Relaxed structures: WTe2

One point defect at a time was put into a sheet of WTe2: Te vacancy (site 1 of 2); W vacancy. The perfect cell has 36 atoms. Its lattice was held, and the atoms relaxed.

A sheet of WTe2, relaxed in PBE (GPAW):
36
Lattice="-6.3116 10.4693 0 -6.3116 -10.4693 0 0 0 17.191" pbc="T T F"
Te -5.408 -6.98 6.507
Te -5.408 -3.49 6.507
Te -11.719 0 6.507
Te -5.408 0 6.507
Te -5.408 3.49 6.507
Te -5.408 6.98 6.507
Te -8.518 -5.235 7.121
Te -8.518 -1.745 7.121
Te -2.207 -1.745 7.121
Te -8.518 1.745 7.121
Te -2.207 1.745 7.121
Te -8.518 5.235 7.121
W -6.034 -8.724 8.492
W -6.034 -5.235 8.492
W -6.034 -1.745 8.492
W -6.034 1.745 8.492
W -6.034 5.235 8.492
W -6.034 8.724 8.492
W -10.093 -3.49 8.7
W -3.781 -3.49 8.7
W -10.093 0 8.7
W -3.781 0 8.7
W -10.093 3.49 8.7
W -3.781 3.49 8.7
Te -7.609 -6.98 10.072
Te -7.609 -3.49 10.072
Te -7.609 0 10.072
Te -1.297 0 10.072
Te -7.609 3.49 10.072
Te -7.609 6.98 10.072
Te -4.408 -5.235 10.686
Te -10.719 -1.745 10.686
Te -4.408 -1.745 10.686
Te -10.719 1.745 10.686
Te -4.408 1.745 10.686
Te -4.408 5.235 10.686

A neutral Te vacancy (site 1 of 2) in a sheet of WTe2, 36-atom cell, relaxed in PBE (GPAW):
35
Lattice="-6.3116 10.4693 0 -6.3116 -10.4693 0 0 0 17.191" pbc="T T F"
Te -5.438 -7.005 6.508
Te -5.381 -3.552 6.493
Te -11.782 0 6.502
Te -5.436 0 6.518
Te -5.381 3.552 6.493
Te -5.438 7.005 6.508
Te -8.507 -5.217 7.111
Te -8.489 -1.733 7.115
Te -2.223 -1.744 7.145
Te -8.489 1.733 7.115
Te -2.223 1.744 7.145
Te -8.507 5.217 7.111
W -6.05 -8.742 8.512
W -6.041 -5.285 8.509
W -5.987 -1.845 8.454
W -5.987 1.845 8.454
W -6.041 5.285 8.509
W -6.05 8.742 8.512
W -10.107 0 8.624
W -10.106 -3.465 8.69
W -3.782 -3.532 8.703
W -3.854 0 8.724
W -10.106 3.465 8.69
W -3.782 3.532 8.703
Te -7.617 -6.963 10.099
Te -7.594 -3.372 10.079
Te -1.331 0 10.083
Te -7.594 3.372 10.079
Te -7.617 6.963 10.099
Te -4.392 -5.271 10.692
Te -4.446 -1.769 10.691
Te -10.626 -1.695 10.666
Te -10.626 1.695 10.666
Te -4.446 1.769 10.691
Te -4.392 5.271 10.692

A neutral W vacancy in a sheet of WTe2, 36-atom cell, relaxed in PBE (GPAW):
35
Lattice="-6.3116 10.4693 0 -6.3116 -10.4693 0 0 0 17.191" pbc="T T F"
Te -5.387 -3.483 6.519
Te -5.483 0.024 6.495
Te -5.483 3.466 6.495
Te -5.387 6.973 6.519
Te -5.46 -7.07 6.685
Te -11.771 0.09 6.685
Te -2.449 1.745 6.823
Te -8.488 -5.233 7.118
Te -8.492 -1.764 7.147
Te -2.176 -1.746 7.118
Te -8.578 1.745 7.134
Te -8.492 5.253 7.147
W -6.018 -5.2 8.515
W -6.013 -1.711 8.501
W -6.101 1.745 8.508
W -6.013 5.201 8.501
W -6.018 8.69 8.515
W -3.765 0.067 8.623
W -3.765 3.422 8.623
W -10.078 -3.519 8.715
W -3.767 -3.46 8.715
W -10.072 -0.102 8.71
W -10.072 3.592 8.71
Te -7.59 -7.161 9.998
Te -1.278 0.181 9.998
Te -7.589 -3.536 10.112
Te -7.598 -0.033 10.108
Te -7.598 3.523 10.108
Te -7.589 7.025 10.112
Te -10.642 1.745 10.599
Te -4.392 1.745 10.647
Te -4.414 -5.194 10.718
Te -10.725 -1.785 10.718
Te -4.352 -1.678 10.666
Te -4.352 5.168 10.666
